Relaxed structures: InGa3P3As

One point defect at a time was put into InGa3P3As: P vacancy (next to 1 Ga and 3 In); As-on-Ga antisite (next to 3 As and 1 P); As vacancy. The perfect cell has 32 atoms. Its lattice was held, and the atoms relaxed.

InGa3P3As (P3m1), relaxed in PBEsol (VASP):
{"group": "P3m1", "cell": {"a": 3.947, "c": 13.045}, "sites": [["As", "1a", 0, 0, 0.5598], ["Ga", "1a", 0, 0, 0.2557], ["Ga", "1a", 0, 0, 0.7481], ["Ga", "1c", "2/3", "1/3", 0.4944], ["In", "1c", "2/3", "1/3", 0.0001], ["P", "1a", 0, 0, 0.0754], ["P", "1c", "2/3", "1/3", 0.3132], ["P", "1c", "2/3", "1/3", 0.8052]]}

A neutral P vacancy (next to 1 Ga and 3 In) in InGa3P3As (P3m1), 32-atom cell, spin-polarized, relaxed in PBEsol (VASP):
{"group": "P3m1", "cell": {"a": 7.893, "c": 13.045}, "sites": [["As", "1a", 0, 0, 0.444], ["As", "3d", 0, 0.5, 0.4394], ["Ga", "1a", 0, 0, 0.2553], ["Ga", "1a", 0, 0, 0.7252], ["Ga", "1b", "1/3", "2/3", 0.5053], ["Ga", "3d", 0.0059, 0.503, 0.7517], ["Ga", "3d", 0.3354, 0.1677, 0.5066], ["Ga", "3d", 0.5003, 0.0006, 0.248], ["In", "1b", "1/3", "2/3", 0.9958], ["In", "3d", 0.2847, 0.1423, 0.9941], ["P", "1b", "1/3", "2/3", 0.1931], ["P", "1b", "1/3", "2/3", 0.6872], ["P", "3d", 0.3295, 0.1648, 0.1926], ["P", "3d", 0.339, 0.1695, 0.6907], ["P", "3d", 0.5048, 0.0096, 0.9307]]}

A neutral As-on-Ga antisite (next to 3 As and 1 P) in InGa3P3As (P3m1), 32-atom cell, relaxed in PBEsol (VASP):
{"group": "P3m1", "cell": {"a": 7.893, "c": 13.045}, "sites": [["As", "1a", 0, 0, 0.4999], ["As", "1c", "2/3", "1/3", 0.4381], ["As", "3d", 0.177, 0.354, 0.4398], ["Ga", "1c", "2/3", "1/3", 0.2488], ["Ga", "1c", "2/3", "1/3", 0.7464], ["Ga", "3d", 0.1668, 0.3336, 0.7429], ["Ga", "3d", 0.1683, 0.3366, 0.251], ["Ga", "3d", 0.5034, 0.0069, 0.5096], ["In", "1a", 0, 0, 0.0032], ["In", "3d", 0.0013, 0.5007, 0.9987], ["P", "1a", 0, 0, 0.1987], ["P", "1a", 0, 0, 0.6854], ["P", "1c", "2/3", "1/3", 0.9258], ["P", "3d", 0.1653, 0.3307, 0.9239], ["P", "3d", 0.5001, 0.0001, 0.1938], ["P", "3d", 0.5009, 0.0017, 0.6889]]}

A neutral As vacancy in InGa3P3As (P3m1), 32-atom cell, spin-polarized, relaxed in PBEsol (VASP):
{"group": "P3m1", "cell": {"a": 7.893, "c": 13.045}, "sites": [["As", "3d", 0.0012, 0.5006, 0.4392], ["Ga", "1a", 0, 0, 0.269], ["Ga", "1a", 0, 0, 0.7449], ["Ga", "1b", "1/3", "2/3", 0.5061], ["Ga", "3d", 0.0008, 0.5004, 0.2513], ["Ga", "3d", 0.3211, 0.1605, 0.5], ["Ga", "3d", 0.5007, 0.0014, 0.7428], ["In", "1b", "1/3", "2/3", 0.9975], ["In", "3d", 0.332, 0.166, 0.0024], ["P", "1a", 0, 0, 0.9254], ["P", "1b", "1/3", "2/3", 0.1926], ["P", "1b", "1/3", "2/3", 0.6875], ["P", "3d", 0.3296, 0.1648, 0.1993], ["P", "3d", 0.3313, 0.1657, 0.6832], ["P", "3d", 0.5012, 0.0024, 0.9247]]}
